Relaxed structures from a DFT study of interstitial B in GeO2 (P42/mnm)

They can include metastable forms and reference structures, such as a clean host or a free molecule. Learned potentials proposed many of the starting structures, and made any amorphous part.

A periodic cell (BGe32O64, charge +3), relaxed in HSE06:
97
Lattice="0 8.8233 -5.7402 8.8233 0 -5.7402 -8.8233 0 -5.7402" pbc="T T T"
O 1.095 8.096 -15.834
O -1.282 7.469 -14.384
O 1.323 5.731 -14.312
O -3.527 7.945 -12.956
O 0.848 3.486 -12.884
O -0.845 5.243 -12.927
Ge -2.151 6.606 -12.919
Ge 2.202 6.614 -12.886
O 0.867 8 -12.936
O 5.274 7.951 -12.903
Ge 8.613 8.807 -11.56
O 3.043 3.034 -11.46
O -1.366 3.051 -11.488
Ge -0.024 4.419 -11.492
Ge 4.427 4.437 -11.471
O -3.052 5.774 -11.487
O 1.339 5.761 -11.478
O -1.349 7.488 -11.489
O 3.056 7.468 -11.474
Ge 4.401 8.815 -11.479
O -5.893 7.715 -11.435
O -0.828 0.841 -10.069
Ge -2.232 2.225 -10.055
O 0.814 3.565 -10.055
O -5.231 5.261 -10.056
Ge -2.184 6.601 -10.058
O -3.588 7.986 -10.068
O 0.847 7.972 -10.053
Ge 2.185 2.416 -9.971
O -3.558 3.564 -10.048
O 5.253 3.57 -10.041
O -0.858 5.262 -10.049
O 3.542 5.271 -10.039
Ge -6.601 6.411 -9.967
Ge 2.194 6.628 -10.047
Ge 6.61 6.598 -10.039
O 5.268 7.96 -10.049
Ge -0.015 0.066 -8.574
O -3.042 1.348 -8.619
O 1.338 1.419 -8.614
O 5.687 1.356 -8.644
O -5.747 3.072 -8.624
O -1.345 3.064 -8.626
O 3.082 3.094 -8.572
O 7.445 3.051 -8.601
Ge -4.382 4.399 -8.593
Ge -0.034 4.428 -8.593
Ge 4.423 4.471 -8.607
O -3.07 5.764 -8.626
O 1.33 5.753 -8.625
O 5.787 5.777 -8.601
O -5.752 7.409 -8.614
O -1.376 7.476 -8.62
O 3.03 7.49 -8.591
Ge -4.4 8.76 -8.573
O 3.54 0.827 -7.196
O -5.202 0.869 -7.174
O -0.867 0.875 -7.164
Ge -6.555 2.22 -7.212
Ge -2.193 2.239 -7.196
Ge 6.557 2.221 -7.183
O -3.559 3.55 -7.161
O 0.856 3.579 -7.168
O 5.252 3.584 -7.187
O -5.272 5.247 -7.168
O -0.857 5.276 -7.162
Ge -2.222 6.587 -7.193
Ge 2.139 6.606 -7.216
O 0.786 7.957 -7.174
Ge 2.205 2.212 -7.143
O 3.559 5.34 -7.144
Ge -4.206 0.021 -5.818
Ge 4.431 4.408 -5.752
Ge 0.007 0.012 -5.739
O -7.349 1.108 -5.695
O 5.758 1.34 -5.749
O -3.054 1.391 -5.732
O 1.35 1.357 -5.734
O -1.36 3.063 -5.739
O 3.069 3.067 -5.738
Ge -0.02 4.389 -5.731
O -3.057 5.761 -5.739
O 1.366 5.793 -5.719
O -1.36 7.437 -5.733
B -6.62 0.001 -5.025
O -5.512 0.729 -4.355
O -0.861 0.867 -4.309
O 3.56 0.855 -4.314
Ge -2.203 2.229 -4.294
Ge 2.213 2.198 -4.31
O 0.865 3.555 -4.299
O -0.846 5.256 -4.3
Ge -0.007 0.003 -2.903
Ge 4.414 0.001 -2.903
O 1.379 1.338 -2.851
Ge -0.016 4.356 -2.866
O -0.89 0.882 -1.476

A periodic cell (BGe32O64, charge +1), relaxed in HSE06:
97
Lattice="0 8.8233 -5.7402 8.8233 0 -5.7402 -8.8233 0 -5.7402" pbc="T T T"
O 0.858 7.979 -15.788
O -1.372 7.477 -14.358
Ge -0.057 4.518 -14.334
O 3.068 7.485 -14.349
O 0.901 3.616 -12.956
O 0.817 7.901 -12.964
O -0.863 5.303 -12.893
Ge -2.228 6.638 -12.933
Ge 2.219 6.619 -12.926
O -3.549 7.994 -12.906
O 5.274 7.994 -12.93
Ge -0.052 8.711 -11.567
Ge -0.001 0.011 -11.465
O 1.349 1.368 -11.478
O -1.3 3.058 -11.498
Ge -4.368 4.425 -11.481
Ge 0.03 4.419 -11.482
Ge 4.405 4.428 -11.491
O -3.065 5.784 -11.497
O 1.358 5.795 -11.478
O 5.728 5.787 -11.491
O -5.757 7.484 -11.487
O -1.382 7.476 -11.461
O 3.063 7.516 -11.485
O 7.453 7.479 -11.478
Ge 2.199 2.204 -10.051
Ge -2.233 6.585 -10.05
O -0.857 0.861 -10.048
Ge -2.164 2.23 -10.047
O -3.463 3.614 -10.047
O 0.885 3.583 -10.048
O 5.256 3.589 -10.048
O -5.237 5.279 -10.048
O -0.849 5.27 -10.048
O 3.551 5.277 -10.048
Ge -6.601 6.626 -10.047
Ge 2.228 6.64 -10.047
Ge 6.583 6.649 -10.05
O -3.559 7.97 -10.048
O 0.862 8.015 -10.048
O 5.261 7.981 -10.048
O -5.598 2.982 -8.733
Ge -4.367 0.022 -8.597
Ge -0.001 0.011 -8.631
O -3.043 1.387 -8.612
O 1.35 1.369 -8.62
O -1.298 3.059 -8.598
O 3.069 3.065 -8.602
O 7.479 3.085 -8.604
Ge -4.369 4.425 -8.614
Ge 0.03 4.419 -8.614
Ge 4.405 4.428 -8.605
O -7.47 5.775 -8.629
O -3.063 5.786 -8.6
O 1.357 5.794 -8.618
O 5.73 5.789 -8.605
O -1.385 7.473 -8.636
O 3.064 7.516 -8.611
Ge -0.053 8.71 -8.53
O -0.938 0.783 -7.21
O -5.25 0.877 -7.18
O 3.574 0.878 -7.177
Ge -6.596 2.221 -7.184
Ge -2.192 2.212 -7.178
Ge 2.225 2.219 -7.171
Ge 6.631 2.212 -7.18
O -3.529 3.578 -7.164
O 5.293 3.578 -7.192
O -5.284 5.248 -7.196
O 3.539 5.246 -7.16
O -0.863 5.302 -7.204
Ge -2.228 6.637 -7.159
Ge 2.219 6.619 -7.172
O 0.902 3.616 -7.14
O 0.817 7.901 -7.132
O 1.168 1.283 -5.998
Ge 4.457 0.022 -5.759
O -5.751 3.067 -5.755
O -1.345 3.084 -5.751
Ge -0.058 4.518 -5.762
Ge -4.41 0.015 -5.732
O -3.027 1.355 -5.717
O 5.782 1.388 -5.744
O 1.355 5.776 -5.727
O 3.227 2.982 -5.62
O -5.26 0.872 -4.308
O -0.647 1.011 -4.308
O 3.717 0.95 -4.309
Ge 1.195 1.949 -4.308
Ge -2.242 2.282 -4.306
B 3.083 2.28 -4.312
O 0.695 3.665 -4.308
O -0.924 5.332 -4.308
Ge -4.41 0.015 -2.884
O -3.028 1.353 -2.899
O 1.169 1.283 -2.618
O -0.938 0.783 -1.406

A periodic cell (BGe32O64, net moment 1 μB), relaxed in HSE06:
97
Lattice="0 8.8233 -5.7402 8.8233 0 -5.7402 -8.8233 0 -5.7402" pbc="T T T"
O 1.185 8.332 -15.794
O 1.327 5.814 -14.38
O -1.274 7.476 -14.396
O -3.485 7.949 -12.978
O 0.852 3.53 -12.89
O -0.858 5.266 -12.942
Ge -2.16 6.62 -12.93
Ge 2.19 6.622 -12.916
O 0.859 7.994 -12.912
O 5.282 7.971 -12.908
Ge -4.3 8.734 -11.561
O -1.347 3.068 -11.489
O 3.02 3.088 -11.471
Ge -4.391 4.41 -11.488
Ge 4.381 4.407 -11.48
Ge -0.043 4.458 -11.499
O -3.061 5.762 -11.501
O 1.326 5.771 -11.485
O 5.735 5.769 -11.475
O -5.706 7.401 -11.543
O -1.327 7.444 -11.484
O 3.061 7.464 -11.485
O 7.476 7.453 -11.457
Ge -0.014 8.82 -11.464
B 2.051 0.692 -10.482
O -0.805 0.882 -10.086
Ge -2.207 2.225 -10.051
Ge -6.52 6.56 -10.056
Ge -2.206 6.603 -10.051
O -3.506 7.938 -10.064
O 0.85 7.957 -10.052
O 5.273 7.969 -10.062
O -3.541 3.563 -10.045
O 5.247 3.562 -10.04
O 0.761 3.682 -10.01
O -5.252 5.235 -10.046
O -0.903 5.281 -10.037
O 3.528 5.257 -10.035
Ge 2.2 6.625 -10.046
Ge 6.6 6.606 -10.039
Ge 2.048 2.51 -9.849
O -3.037 1.351 -8.637
O 5.692 1.353 -8.641
O -5.745 3.062 -8.61
O -1.346 3.07 -8.588
Ge -4.397 4.404 -8.597
Ge 4.422 4.44 -8.603
O -3.087 5.754 -8.61
O 1.336 5.755 -8.618
O 5.769 5.773 -8.607
O -5.711 7.429 -8.607
O -1.381 7.464 -8.615
O 3.057 7.472 -8.612
Ge -4.387 8.77 -8.617
Ge -0.004 8.801 -8.637
Ge -0.028 0.108 -8.54
O 3.058 3.092 -8.515
Ge -0.073 4.479 -8.545
O 1.114 1.519 -8.299
O 3.527 0.834 -7.201
O -5.167 0.858 -7.213
Ge -6.553 2.206 -7.185
Ge -2.229 2.21 -7.166
Ge 6.586 2.211 -7.186
O -3.565 3.548 -7.164
O 5.27 3.561 -7.181
O -5.288 5.261 -7.181
O 3.541 5.252 -7.171
Ge -2.241 6.607 -7.185
Ge 2.183 6.599 -7.188
O 0.74 7.839 -7.23
O -0.973 0.804 -7.114
Ge 2.177 2.214 -7.064
O 0.871 3.67 -7.112
O -0.905 5.295 -7.133
O -7.334 0.963 -6.046
Ge 4.393 0.005 -5.754
O 5.758 1.352 -5.75
Ge -0.115 8.787 -5.838
O -3.092 1.353 -5.727
O 1.321 1.358 -5.664
O -1.358 3.057 -5.731
O 3.075 3.05 -5.698
Ge -0.019 4.425 -5.704
O 1.306 5.832 -5.686
O -5.335 0.573 -4.469
O -0.882 0.839 -4.296
O 3.555 0.853 -4.316
Ge -2.221 2.206 -4.31
Ge 2.197 2.192 -4.268
O 0.867 3.567 -4.285
O -0.884 5.248 -4.29
Ge 4.421 0 -2.909
O 1.359 1.337 -2.86
O -1.367 3.045 -2.871
Ge 0.009 4.387 -2.867
O -0.898 0.85 -1.476

A periodic cell (BGe32O64, charge -1), relaxed in HSE06:
97
Lattice="0 8.8233 -5.7402 8.8233 0 -5.7402 -8.8233 0 -5.7402" pbc="T T T"
O 0.752 7.777 -15.611
Ge 0.016 4.427 -14.349
O -1.395 7.428 -14.302
O 3.072 7.48 -14.336
Ge -0.016 8.807 -14.288
O 0.926 3.664 -12.944
O -0.866 5.257 -12.901
Ge -2.215 6.608 -12.894
Ge 2.214 6.62 -12.907
O 0.835 7.936 -12.869
O -3.566 7.957 -12.901
O 5.279 7.962 -12.908
O -1.281 3.003 -11.474
Ge -4.396 4.427 -11.491
Ge 0.019 4.429 -11.48
Ge 4.437 4.437 -11.476
O -3.055 5.769 -11.477
O 1.37 5.774 -11.468
O 5.756 5.756 -11.476
O -5.82 7.541 -11.473
O -1.355 7.469 -11.474
O 3.076 7.473 -11.473
Ge -0.011 8.812 -11.455
O 7.401 7.4 -11.45
Ge 8.648 8.645 -11.401
B 1.156 1.158 -11.153
O -3.514 3.587 -10.07
O -5.236 5.308 -10.07
O -0.872 5.274 -10.051
O -3.549 7.951 -10.051
Ge -2.196 2.191 -10.021
Ge 2.224 2.222 -9.961
O 0.857 3.63 -10.022
O 5.279 3.569 -10.031
O 3.569 5.278 -10.031
Ge -6.632 6.627 -10.022
Ge -2.183 6.64 -10.044
Ge 2.209 6.63 -10.035
Ge 6.574 6.575 -9.991
O 0.845 7.955 -10.046
O 5.267 7.956 -10.03
O -1.045 0.752 -9.87
O -5.681 3.142 -8.746
Ge -4.398 0.016 -8.607
O -3.104 1.405 -8.587
O 5.75 1.377 -8.615
O -1.343 3.071 -8.595
O 3.061 3.06 -8.588
Ge -0.002 4.437 -8.609
Ge 4.411 4.411 -8.6
Ge -4.35 4.473 -8.64
O -7.418 5.72 -8.587
O 1.377 5.75 -8.614
O 5.737 5.737 -8.583
O -3.055 5.769 -8.618
O -1.363 7.459 -8.62
O 3.055 7.5 -8.601
Ge -4.386 8.821 -8.607
O 1.327 1.327 -8.478
Ge -6.371 2.453 -7.303
O -5.163 0.925 -7.203
O 3.581 0.855 -7.17
Ge -2.203 2.213 -7.166
Ge 2.188 2.188 -7.162
Ge 6.647 2.173 -7.173
O -3.541 3.584 -7.188
O 0.855 3.581 -7.17
O 5.279 3.556 -7.168
O -5.24 5.282 -7.188
O -0.861 5.278 -7.168
O 3.556 5.278 -7.169
Ge -2.212 6.611 -7.202
Ge 2.174 6.646 -7.173
O 0.76 7.847 -7.23
O -0.888 0.834 -7.129
O -7.477 1.357 -6.648
O 1.342 1.342 -5.769
O -5.698 3.125 -5.753
O 3.065 3.064 -5.765
Ge -4.394 0.018 -5.74
Ge 4.423 0.005 -5.738
O -3.05 1.369 -5.728
O 5.771 1.353 -5.731
O -1.349 3.075 -5.734
Ge 0.005 4.422 -5.737
O 1.354 5.771 -5.732
Ge 2.197 2.196 -4.391
O -0.869 0.845 -4.306
O -5.193 0.856 -4.282
O 3.593 0.866 -4.33
Ge -2.192 2.21 -4.295
O 0.867 3.592 -4.329
O -0.868 5.267 -4.291
O 1.392 1.39 -3.07
Ge 0.064 0.064 -2.85
O -1.322 3.054 -2.86
O -0.978 0.758 -1.49

A periodic cell (BGe32O64, charge +3), relaxed in DD-RSH-CAM:
97
Lattice="0 8.8233 -5.7402 8.8233 0 -5.7402 -8.8233 0 -5.7402" pbc="T T T"
O 1.105 8.098 -15.833
O -1.287 7.47 -14.382
O 1.334 5.731 -14.316
O -3.526 7.954 -12.952
O 0.848 3.493 -12.886
O -0.842 5.24 -12.925
Ge -2.153 6.605 -12.924
Ge 2.203 6.613 -12.886
O 0.862 8.002 -12.935
O 5.269 7.953 -12.905
Ge 8.616 8.799 -11.561
O -1.368 3.05 -11.486
O 3.029 3.03 -11.457
Ge -0.02 4.417 -11.493
Ge 4.431 4.44 -11.471
O -3.046 5.778 -11.487
O 1.343 5.764 -11.48
O -1.352 7.477 -11.49
O 3.053 7.467 -11.476
Ge 4.4 8.816 -11.479
O -5.893 7.726 -11.435
O -0.825 0.828 -10.07
Ge -2.234 2.229 -10.058
O -3.562 3.569 -10.05
O 0.818 3.57 -10.054
O -5.235 5.256 -10.054
O -0.854 5.258 -10.05
Ge -2.182 6.597 -10.056
Ge 2.195 6.628 -10.05
O -3.591 7.999 -10.07
O 0.845 7.976 -10.053
Ge 2.178 2.412 -9.966
O 5.251 3.574 -10.041
O 3.551 5.27 -10.038
Ge -6.594 6.415 -9.968
Ge 6.612 6.602 -10.033
O 5.263 7.964 -10.048
Ge -0.014 0.066 -8.574
O -3.037 1.358 -8.622
O 1.333 1.423 -8.608
O 5.696 1.358 -8.641
O 7.442 3.047 -8.603
O -5.748 3.068 -8.623
O -1.349 3.063 -8.625
O 3.075 3.096 -8.576
Ge -4.382 4.398 -8.593
Ge -0.033 4.429 -8.592
Ge 4.424 4.468 -8.606
O -3.068 5.763 -8.625
O 1.333 5.76 -8.623
O 5.787 5.778 -8.603
O -5.75 7.402 -8.608
O -1.378 7.47 -8.622
O 3.025 7.482 -8.593
Ge -4.401 8.76 -8.574
O 3.546 0.824 -7.195
O -5.197 0.872 -7.18
O -0.862 0.874 -7.165
Ge -6.555 2.22 -7.214
Ge -2.192 2.239 -7.195
Ge 6.561 2.221 -7.18
O -3.558 3.554 -7.163
O 0.848 3.583 -7.165
O 5.25 3.586 -7.185
O -5.264 5.243 -7.166
O -0.858 5.273 -7.163
Ge -2.224 6.587 -7.197
Ge 2.139 6.607 -7.212
O 0.781 7.954 -7.18
Ge 2.204 2.213 -7.148
O 3.559 5.333 -7.146
Ge -4.21 0.028 -5.821
Ge 4.427 4.41 -5.753
Ge 0.006 0.01 -5.739
O -7.347 1.101 -5.695
O 5.758 1.348 -5.749
O -3.052 1.387 -5.734
O 1.356 1.361 -5.735
O -1.364 3.06 -5.738
O 3.064 3.061 -5.74
Ge -0.024 4.387 -5.731
O -3.051 5.768 -5.737
O 1.377 5.796 -5.717
O -1.366 7.439 -5.734
B -6.62 0.002 -5.024
O -5.521 0.729 -4.355
O 3.563 0.85 -4.312
O -0.856 0.862 -4.308
Ge -2.204 2.225 -4.296
Ge 2.213 2.199 -4.308
O 0.857 3.556 -4.298
O -0.844 5.253 -4.302
Ge -0.008 0.002 -2.901
Ge 4.415 0 -2.9
O 1.381 1.343 -2.853
Ge -0.017 4.359 -2.866
O -0.89 0.872 -1.472

A periodic cell (BGe32O64, charge +1), relaxed in DD-RSH-CAM:
97
Lattice="0 8.8233 -5.7402 8.8233 0 -5.7402 -8.8233 0 -5.7402" pbc="T T T"
O 0.848 7.978 -15.789
O -1.377 7.478 -14.356
O 3.061 7.479 -14.352
Ge -0.064 4.517 -14.328
O 0.891 3.611 -12.953
O 0.821 7.91 -12.963
O -0.861 5.303 -12.891
Ge -2.231 6.637 -12.938
Ge 2.22 6.617 -12.925
O -3.553 7.995 -12.906
O 5.27 7.995 -12.93
Ge -0.049 8.714 -11.568
Ge -0.003 0.01 -11.466
O 1.356 1.368 -11.473
O -1.305 3.063 -11.496
Ge -4.365 4.423 -11.48
Ge 0.029 4.419 -11.481
Ge 4.404 4.429 -11.493
O -3.055 5.788 -11.493
O 1.365 5.792 -11.481
O 5.736 5.789 -11.49
O -5.761 7.479 -11.485
O -1.382 7.476 -11.464
O 3.063 7.51 -11.483
O 7.445 7.476 -11.481
O -0.851 0.859 -10.049
Ge -2.164 2.23 -10.049
Ge 2.199 2.204 -10.046
O -3.465 3.613 -10.048
O 0.879 3.583 -10.048
O 5.248 3.59 -10.047
O -5.23 5.276 -10.048
O -0.842 5.273 -10.048
O 3.554 5.274 -10.049
Ge -6.602 6.622 -10.049
Ge -2.226 6.591 -10.045
Ge 2.229 6.638 -10.049
Ge 6.587 6.647 -10.046
O -3.561 7.974 -10.048
O 0.854 8.007 -10.048
O 5.263 7.981 -10.048
O -5.587 2.981 -8.729
Ge -4.363 0.022 -8.599
Ge -0.004 0.01 -8.631
O -3.031 1.384 -8.608
O 1.353 1.365 -8.622
O -1.307 3.061 -8.6
O 3.067 3.064 -8.6
O 7.46 3.089 -8.603
Ge -4.367 4.422 -8.615
Ge 0.029 4.418 -8.615
Ge 4.403 4.43 -8.602
O -7.469 5.773 -8.631
O -3.058 5.786 -8.602
O 1.365 5.793 -8.615
O 5.734 5.787 -8.606
O -1.379 7.479 -8.632
O 3.062 7.51 -8.613
Ge -0.048 8.715 -8.528
O -0.926 0.789 -7.211
O -5.25 0.87 -7.181
O 3.573 0.87 -7.175
Ge -6.598 2.213 -7.18
Ge -2.192 2.213 -7.177
Ge 2.224 2.212 -7.18
Ge 6.632 2.213 -7.177
O -3.532 3.584 -7.164
O 5.292 3.584 -7.191
O -5.274 5.252 -7.196
O -0.861 5.303 -7.204
O 3.549 5.252 -7.159
Ge -2.231 6.638 -7.163
Ge 2.22 6.617 -7.169
O 0.891 3.611 -7.143
O 0.822 7.91 -7.133
O 1.166 1.292 -5.992
Ge 4.46 0.022 -5.757
O -5.758 3.062 -5.755
O -1.362 3.09 -5.754
Ge -0.063 4.516 -5.769
Ge -4.412 0.013 -5.733
O -3.029 1.359 -5.718
O 5.791 1.383 -5.747
O 1.353 5.772 -5.725
O 3.238 2.98 -5.626
O -5.256 0.866 -4.308
O -0.636 1.012 -4.308
O 3.742 0.956 -4.308
Ge 1.185 1.952 -4.308
Ge -2.251 2.289 -4.309
B 3.083 2.279 -4.311
O 0.649 3.647 -4.307
O -0.914 5.337 -4.309
Ge -4.412 0.013 -2.883
O -3.028 1.36 -2.898
O 1.167 1.293 -2.625
O -0.925 0.789 -1.406

A periodic cell (BGe32O64, charge -1), relaxed in DD-RSH-CAM:
97
Lattice="0 8.8233 -5.7402 8.8233 0 -5.7402 -8.8233 0 -5.7402" pbc="T T T"
O 0.757 7.79 -15.609
Ge 0.016 4.428 -14.347
O -1.401 7.423 -14.303
O 3.072 7.473 -14.334
Ge -0.017 8.806 -14.287
O 0.92 3.672 -12.944
O -0.867 5.257 -12.901
Ge -2.216 6.608 -12.89
Ge 2.214 6.62 -12.906
O 0.831 7.941 -12.868
O -3.567 7.958 -12.901
O 5.276 7.961 -12.91
O -1.291 3.004 -11.475
Ge -4.397 4.426 -11.492
Ge 0.015 4.433 -11.48
Ge 4.438 4.438 -11.475
O -3.055 5.769 -11.475
O 1.371 5.777 -11.468
O 5.759 5.758 -11.476
O 7.402 7.401 -11.451
O -5.819 7.531 -11.475
O -1.358 7.466 -11.475
O 3.073 7.469 -11.473
Ge -0.014 8.809 -11.455
Ge 8.647 8.644 -11.407
B 1.16 1.161 -11.166
O -3.523 3.585 -10.07
O -5.238 5.3 -10.07
O -0.871 5.274 -10.05
Ge -2.195 2.188 -10.02
O 0.848 3.635 -10.022
O 5.275 3.571 -10.03
O 3.571 5.274 -10.03
Ge -6.635 6.628 -10.02
Ge -2.184 6.639 -10.047
Ge 2.209 6.629 -10.034
Ge 6.575 6.575 -9.994
O -3.548 7.952 -10.05
O 0.841 7.956 -10.047
O 5.267 7.957 -10.028
O -1.033 0.757 -9.869
Ge 2.223 2.221 -9.948
O -5.683 3.139 -8.743
Ge -4.396 0.016 -8.607
O -3.096 1.403 -8.586
O 5.754 1.376 -8.614
O -1.35 3.071 -8.594
O 3.057 3.057 -8.586
Ge -0.004 4.437 -8.608
Ge 4.415 4.414 -8.598
Ge -4.35 4.473 -8.642
O -7.42 5.729 -8.587
O 5.741 5.741 -8.583
O -3.054 5.769 -8.619
O 1.376 5.755 -8.615
O -1.372 7.451 -8.617
O 3.055 7.494 -8.603
Ge -4.386 8.819 -8.608
O 1.33 1.329 -8.472
Ge -6.36 2.462 -7.295
O 3.587 0.848 -7.167
O -5.154 0.918 -7.203
Ge -2.203 2.214 -7.166
Ge 2.187 2.187 -7.157
Ge 6.649 2.171 -7.176
O -3.544 3.586 -7.188
O 0.849 3.587 -7.167
O 5.272 3.557 -7.169
O -5.237 5.279 -7.188
O -0.863 5.275 -7.17
O 3.557 5.272 -7.169
Ge -2.215 6.608 -7.202
Ge 2.171 6.647 -7.176
O 0.764 7.857 -7.238
O -0.883 0.831 -7.128
O -7.463 1.369 -6.65
O 1.344 1.344 -5.769
O -5.696 3.127 -5.752
O 3.058 3.057 -5.763
Ge -4.39 0.015 -5.739
Ge 4.425 0.002 -5.737
O 5.782 1.349 -5.733
O -3.047 1.371 -5.728
O -1.354 3.073 -5.732
Ge 0.002 4.425 -5.737
O 1.35 5.782 -5.732
Ge 2.194 2.194 -4.391
O -5.188 0.848 -4.281
O -0.867 0.841 -4.307
O 3.599 0.861 -4.33
Ge -2.194 2.209 -4.294
O 0.861 3.599 -4.33
O -0.866 5.266 -4.289
O 1.389 1.387 -3.078
Ge 0.067 0.067 -2.857
O -1.329 3.055 -2.863
O -0.967 0.762 -1.498

A periodic cell (BGe32O64, net moment 1 μB), relaxed in DD-RSH-CAM:
97
Lattice="0 8.8233 -5.7402 8.8233 0 -5.7402 -8.8233 0 -5.7402" pbc="T T T"
O 1.18 8.345 -15.802
O 1.337 5.814 -14.379
O -1.285 7.479 -14.395
O -3.493 7.945 -12.979
O 0.841 3.537 -12.892
O -0.852 5.267 -12.941
Ge -2.162 6.62 -12.932
Ge 2.192 6.622 -12.917
O 0.849 7.992 -12.911
O 5.277 7.966 -12.908
Ge -4.303 8.731 -11.563
O -1.352 3.068 -11.489
O 3.017 3.094 -11.482
Ge -4.388 4.409 -11.489
Ge 4.381 4.408 -11.479
Ge -0.045 4.46 -11.497
O -3.052 5.76 -11.502
O 1.33 5.771 -11.488
O 5.744 5.771 -11.474
O -5.709 7.391 -11.546
O -1.337 7.446 -11.486
O 3.053 7.463 -11.484
O 7.477 7.456 -11.456
Ge -0.016 8.817 -11.464
B 2.051 0.699 -10.483
O -0.804 0.881 -10.082
Ge -2.207 2.226 -10.051
Ge -6.513 6.555 -10.058
Ge -2.207 6.605 -10.051
O -3.512 7.935 -10.063
O 0.843 7.957 -10.051
O 5.269 7.971 -10.062
O -3.547 3.56 -10.047
O 5.235 3.558 -10.038
O 0.761 3.685 -10.007
O -5.244 5.235 -10.048
O -0.9 5.286 -10.037
O 3.531 5.255 -10.035
Ge 2.197 6.622 -10.045
Ge 6.604 6.61 -10.04
Ge 2.06 2.527 -9.848
O 5.697 1.347 -8.642
O -3.034 1.354 -8.635
O 7.447 3.044 -8.611
O -5.75 3.06 -8.61
O -1.354 3.072 -8.587
Ge -4.394 4.403 -8.598
Ge 4.426 4.444 -8.603
O -3.079 5.752 -8.607
O 1.337 5.756 -8.613
O 5.777 5.774 -8.609
O -5.715 7.429 -8.609
O -1.384 7.459 -8.613
O 3.053 7.466 -8.617
Ge -4.387 8.764 -8.616
Ge -0.005 8.799 -8.633
Ge -0.026 0.113 -8.538
O 3.05 3.105 -8.505
Ge -0.076 4.48 -8.549
O 1.135 1.504 -8.3
O -5.172 0.848 -7.214
O 3.536 0.832 -7.198
Ge -6.556 2.205 -7.186
Ge -2.229 2.211 -7.165
Ge 6.585 2.211 -7.186
O -3.569 3.551 -7.164
O 5.266 3.56 -7.182
O -5.274 5.264 -7.183
O 3.555 5.254 -7.171
Ge -2.24 6.606 -7.181
Ge 2.185 6.598 -7.19
O 0.746 7.849 -7.228
O -0.961 0.814 -7.113
Ge 2.175 2.211 -7.062
O 0.847 3.662 -7.111
O -0.9 5.295 -7.136
O -7.338 0.978 -6.04
Ge 4.394 0.005 -5.755
O 5.764 1.354 -5.75
Ge -0.113 8.791 -5.838
O -3.087 1.348 -5.728
O 1.329 1.356 -5.662
O -1.372 3.058 -5.727
O 3.065 3.052 -5.699
Ge -0.021 4.424 -5.702
O 1.316 5.827 -5.69
O -5.337 0.556 -4.478
O -0.876 0.836 -4.295
O 3.561 0.851 -4.317
Ge -2.225 2.202 -4.308
Ge 2.197 2.192 -4.269
O 0.857 3.567 -4.283
O -0.874 5.253 -4.289
Ge 4.42 0.001 -2.91
O 1.364 1.342 -2.862
Ge 0.007 4.388 -2.868
O -0.893 0.849 -1.477

A periodic cell (BGe32O64, charge +1), relaxed in r2SCAN:
97
Lattice="0 8.8233 -5.7402 8.8233 0 -5.7402 -8.8233 0 -5.7402" pbc="T T T"
O 0.861 7.971 -15.788
O -1.368 7.489 -14.354
O 3.071 7.491 -14.351
Ge -0.058 4.522 -14.329
O 0.903 3.609 -12.956
O 0.826 7.894 -12.966
O -0.868 5.312 -12.884
Ge -2.232 6.637 -12.933
Ge 2.223 6.619 -12.924
O -3.55 7.987 -12.905
O 5.274 7.987 -12.932
Ge -0.052 8.706 -11.56
Ge 0 0.011 -11.467
O 1.349 1.365 -11.483
O -1.298 3.067 -11.499
Ge -4.378 4.42 -11.484
Ge 0.031 4.419 -11.482
Ge 4.405 4.43 -11.489
O -3.073 5.775 -11.501
O 1.356 5.787 -11.48
O 5.728 5.782 -11.487
O -5.753 7.491 -11.485
O -1.392 7.473 -11.457
O 3.066 7.524 -11.484
O 7.457 7.49 -11.482
Ge 2.2 2.206 -10.051
O -0.859 0.869 -10.048
Ge -2.165 2.234 -10.048
O -3.463 3.608 -10.048
O 0.89 3.576 -10.048
O 5.261 3.582 -10.048
O -5.242 5.283 -10.048
O -0.85 5.276 -10.048
O 3.546 5.284 -10.048
Ge -6.599 6.626 -10.047
Ge -2.238 6.577 -10.05
Ge 2.227 6.644 -10.049
Ge 6.585 6.653 -10.05
O -3.556 7.96 -10.048
O 0.867 8.003 -10.047
O 5.262 7.979 -10.047
O -5.604 2.986 -8.726
Ge -4.371 0.022 -8.597
Ge 0 0.011 -8.63
O -3.047 1.381 -8.612
O 1.35 1.366 -8.616
O -1.297 3.067 -8.598
O 3.075 3.072 -8.608
O 7.482 3.093 -8.601
Ge -4.377 4.42 -8.611
Ge 0.031 4.419 -8.615
Ge 4.405 4.43 -8.606
O -7.466 5.766 -8.628
O -3.071 5.776 -8.595
O 1.357 5.787 -8.617
O 5.729 5.783 -8.609
O -1.393 7.472 -8.639
O 3.066 7.523 -8.613
Ge -0.054 8.706 -8.535
O -0.941 0.789 -7.209
O -5.257 0.882 -7.177
O 3.566 0.882 -7.178
Ge -6.592 2.227 -7.18
Ge -2.192 2.212 -7.176
Ge 2.231 2.225 -7.176
Ge 6.631 2.213 -7.181
O -3.526 3.573 -7.162
O 5.297 3.574 -7.193
O -5.286 5.255 -7.191
O -0.868 5.311 -7.212
O 3.536 5.255 -7.164
Ge -2.232 6.636 -7.16
Ge 2.223 6.62 -7.173
O 0.903 3.609 -7.139
O 0.826 7.894 -7.131
O 1.178 1.273 -6.008
Ge 4.454 0.021 -5.759
O -1.342 3.093 -5.754
Ge -0.059 4.522 -5.766
Ge -4.41 0.015 -5.731
O -3.028 1.344 -5.717
O 5.776 1.382 -5.745
O -5.747 3.074 -5.75
O 1.357 5.766 -5.727
O 3.22 2.985 -5.629
O -5.263 0.878 -4.307
O -0.644 1.01 -4.308
O 3.715 0.957 -4.308
Ge 1.201 1.946 -4.308
Ge -2.234 2.278 -4.307
B 3.08 2.281 -4.31
O 0.693 3.67 -4.308
O -0.917 5.345 -4.307
Ge -4.409 0.015 -2.884
O -3.029 1.343 -2.898
O 1.178 1.273 -2.608
O -0.941 0.79 -1.407
